Cubic EuNiGa3 from first principles

The starting structure is that of DyRuGa3 (Pm-3m), with Dy replaced by Eu, and Ru replaced by Ni.

Method
VASP relaxed the atoms and the lattice in PBE+U, with PBE PAW potentials (Ni_pv, Ga_d, Eu), a 520 eV cutoff, Gaussian smearing of 0.1 eV, U = 6 eV on Eu f and 4×4×4 k-points along the computed cell's own vectors. The spins are collinear and spin–orbit coupling is left out, so no moment has an orbital part. An atom's moment is the part within a sphere round it, so the atoms' moments needn't add up to the cell's. In a test, a search of spin orders like the one below ended with antiparallel spins for three in four known antiferromagnets, and with parallel ones for seven in eight ferromagnets.

Computing times, on virtual CPUs of a shared server
Method | k-points | Work | Runs | Total CPU time
PBE+U (VASP) | 4×4×4 | 1 cell of 15 atoms, relaxed | 7 | 22 h
A total includes any relaxation, mostly from another method's geometry, and further runs for band edges, spin states, other properties or references, whose cells and meshes can differ.

The PBE+U formation energy is against the pure elements, each relaxed by the same method, and has no fitted corrections. In a test on known compounds, such values lay typically 0.05 eV per atom from measured enthalpies, and over 0.18 in one case of ten. It doesn't show whether the crystal is stable against other compounds.

Structure
The crystal is cubic (Pm-3m). Its 15-atom cell in JSON:
{"lattice_angstrom": [[6.5157, 0.0, 0.0], [0.0, 6.5157, 0.0], [0.0, 0.0, 6.5157]], "species": ["Ni", "Ni", "Ni", "Ga", "Ga", "Ga", "Ga", "Ga", "Ga", "Ga", "Ga", "Ga", "Eu", "Eu", "Eu"], "fractional": [[0.0, 0.0, 0.5], [0.0, 0.5, 0.0], [0.5, 0.0, 0.0], [0.5, 0.5, 0.5], [0.2059, 0.2059, 0.7941], [0.2059, 0.7941, 0.2059], [0.7941, 0.2059, 0.2059], [0.7941, 0.7941, 0.7941], [0.7941, 0.7941, 0.2059], [0.7941, 0.2059, 0.7941], [0.2059, 0.7941, 0.7941], [0.2059, 0.2059, 0.2059], [0.5, 0.5, 0.0], [0.5, 0.0, 0.5], [0.0, 0.5, 0.5]]}

Spin moments in μB, in the same order of atoms:
PBE+U: −0.03 −0.03 0.08 0.00 0.00 0.00 0.00 0.00 0.00 0.00 0.00 0.00 6.68 6.68 −6.69

Results
Property | Method and value
Net spin moment of the 15-atom cell | PBE+U gives 7.13 μB
Formation energy | PBE+U gives −0.356 eV/atom
Volume | PBE+U gives 18.44 Å³ per atom

In PBE+U the state given has antiparallel spins that don't cancel, and no gap or one of under 0.1 eV. Its spins started with sizes of 7 μB on Eu. The crystal was first relaxed from a start with the spin of Eu opposed to those of the 3d metals, and two other patterns of signs were then tried at that geometry. The lower lay 10 meV per atom of Eu below the first state, so it was relaxed in its turn and is the one given. The first had parallel spins, with a net moment of 21.37 μB for this cell. So small a difference leaves the true order open. The relaxation kept the symmetry of the atoms and their starting spins. Any distortions of under 0.02 Å were then averaged out.